Computed properties of Ti2MnVPt4 (Cmmm)

Ti2MnVPt4 was derived from TaMnPt2 (I4/mmm) by replacing 50% of the Mn by V in an ordered pattern, then replacing Ta by Ti.

Method
We optimised the atoms and lattice with plane-wave r2SCAN in our DFT code, keeping the symmetry. For comparison we relaxed it with the hybrid HSE06 (our DFT code) and the machine-learned potential SevenNet-l3i5.

Computing times, on virtual CPUs of a shared AMD EPYC server
Method | k-points | One run
r2SCAN (our DFT code) | 9×9×7 | 2.9 min on 1 CPU
r2SCAN (our DFT code, second run) | 9×9×7 | 1.7 min on 1 CPU
MS-B86bl (VASP) | 9×9×7 | not given
HSE06 (our DFT code) | 7×7×6 | 64 s on 12 CPUs
HISS (our DFT code) | 7×7×6 | 2.8 min on 12 CPUs
SevenNet-l3i5 | n/a | under 1 s on 1 CPU
PBEsol+DMFT (w2dynamics) | 8×8×6 | not given
One run is the wall time to compute the 8-atom cell from scratch, at fixed geometry with those k-points, plus any analysis of its bands, orbitals and charges, which differs between methods. DMFT's k-points and times are for primitive cells, which can have fewer atoms, and one run covers its bands and all the iterations of its loop.

r2SCAN tends to overstate a metal's moments. The formation energy's elemental references include antiferromagnetic fcc Mn. HSE06 tends to make a metal's bands too wide and its moments too large, so a GGA is often nearer to measurement. Bulk Ti2MnVPt4 was computed with parallel spins. At its relaxed geometry under PBEsol, the lower of two antiparallel starts ends within 15 meV per magnetic atom, so the true order is left open. That test may not hold for r2SCAN, which finds much larger moments.

Structure
data_Ti2MnVPt4
_symmetry_space_group_name_H-M 'Cmmm'
_symmetry_Int_Tables_number 65
_cell_length_a 5.621
_cell_length_b 7.618
_cell_length_c 5.592
_cell_angle_alpha 90
_cell_angle_beta 90
_cell_angle_gamma 90
loop_
_atom_site_label
_atom_site_fract_x
_atom_site_fract_y
_atom_site_fract_z
V1 0 0.5 0
Mn1 0 0 0.5
Ti1 0 0 0
Ti2 0 0.5 0.5
Pt1 0.25 0.25 0.2483

Properties
Property | Method and value
Formation energy (eV/atom) | r2SCAN gives −0.838, HSE06 gives −0.947, SevenNet-l3i5 gives −0.739
Spin moment per atom (μB) | r2SCAN gives 0.79, HSE06 gives 0.85
Volume per atom (Å³) | r2SCAN gives 14.97, HSE06 gives 15.03, SevenNet-l3i5 gives 15.05
Bulk modulus (GPa) | SevenNet-l3i5 gives 181

It has no band gap in r2SCAN, and the states at the Fermi level are mainly Ti d and V d. It has none in HSE06 or HISS either. Dynamical mean-field theory (PBEsol+DMFT in w2dynamics; U = 6 eV and J = 0.76 eV on Mn d; U = 3.7 eV and J = 0.57 eV on Ti d; U = 4.9 eV and J = 0.64 eV on V d) describes the paramagnet at 600 K. Such results depend on U and J. The paramagnet is a bad metal, in which d electrons of Mn scatter too strongly to form quasiparticles, so it has no mass enhancement. It has unscreened d moments of up to 3.5 μB.

Stability
At 0 K, r2SCAN finds no imaginary vibration at the zone centre, though SevenNet-l3i5 finds a vibration that is very soft or unstable.